Relaxed structures: BAl3N4

In BAl3N4, every B atom was replaced by Sc, As or Sb. Each began in the structure of BAl3N4, and the atoms and the lattice relaxed within its symmetry.

ScAl3N4 (P-43m), relaxed in LDA (VASP):
{"group": "P-43m", "cell": {"a": 4.469}, "sites": [["Al", "3c", 0, 0.5, 0.5], ["N", "4e", 0.2628, 0.2628, 0.2628], ["Sc", "1a", 0, 0, 0]]}

AsAl3N4 (P-43m), unstable to distortion according to a learned potential, relaxed in LDA (VASP):
{"group": "P-43m", "cell": {"a": 4.495}, "sites": [["Al", "3c", 0, 0.5, 0.5], ["As", "1a", 0, 0, 0], ["N", "4e", 0.2689, 0.2689, 0.2689]]}
